Crystal record: MgZn4HgO6 (C2)

This crystal was modelled from Cd5HgO6 (C2/m) by replacing Cd by Mg, then replacing 80% of the Mg by Zn in an ordered pattern.

How was it computed?
The geometry is from HSE06 (our DFT code, 420 eV cutoff) under symmetry constraints. Values from r2SCAN (our DFT code) and the machine-learned potential MACE-MPA-0 follow a separate relaxation.

Computing times, on virtual CPUs of a shared Intel Xeon server
Method | k-points | One run
HSE06 (our DFT code) | 6×6×5 | 2.1 min on 4 CPUs
HSE06 (VASP) | 3×3×3 | not given
r2SCAN (our DFT code) | 6×6×5 | 2.7 min on 1 CPU
r2SCAN+D3(BJ)-ATM (our DFT code) | 6×6×5 | 1.8 min on 1 CPU
sX-LDA (VASP) | 3×3×3 | not given
MACE-MPA-0 | n/a | under 1 s on 1 CPU
One run is the wall time to compute the 12-atom cell from scratch, at fixed geometry with those k-points, plus any analysis of its bands, orbitals and charges, which differs between methods. Semilocal runs correct the energies, forces and stresses of HSE06 (VASP) for a coarse k-mesh, and a single run's time leaves them out.

A machine-learned potential finds that this structure, once disturbed, distorts and gains at least 69 meV per atom. Spin-orbit coupling is left out of the properties listed below, though the crystal holds Hg.

What does the calculation predict?
Method | Band gap (eV) | Formation energy (eV/atom) | Volume per atom (Å³) | Harmonic-mean electron mass (m_e)
HSE06 | 1.63 | −1.353 | 10.49 | n/a
r2SCAN | 0.71 | −1.489 | 10.48 | 0.201
MACE-MPA-0 | n/a | −1.410 | 10.96 | n/a

In HSE06 the gap is indirect; the conduction edge is mainly Zn s, O s and Hg s. PBEsol in our DFT code disagrees on the band gap, giving 0.17 eV. Local-orbital LDA in the program CP2K disagrees on the band gap, giving 0.19 eV.

What is known of its stability?
At 0 K, PBEsol in our DFT code finds it unstable against strain.

Where are the atoms?
The crystal is monoclinic (C2). Its primitive cell in extended XYZ format, in Å:
12
Lattice="2.6795 -4.6622 0.0015 2.6795 4.6622 0.0015 -1.8181 0 5.0395" pbc="T T T"
O 0.111 0.016 3.645
O 3.43 0.016 1.397
O 2.582 -1.687 3.768
O 0.921 1.676 1.301
O 0.959 -1.687 1.274
O 2.62 1.676 3.742
Zn 1.77 -0.002 2.521
Zn 2.68 -1.561 0.001
Zn 2.68 1.568 0.001
Zn 1.77 3.1 2.521
Mg 1.77 -3.104 2.521
Hg 2.68 4.65 0.001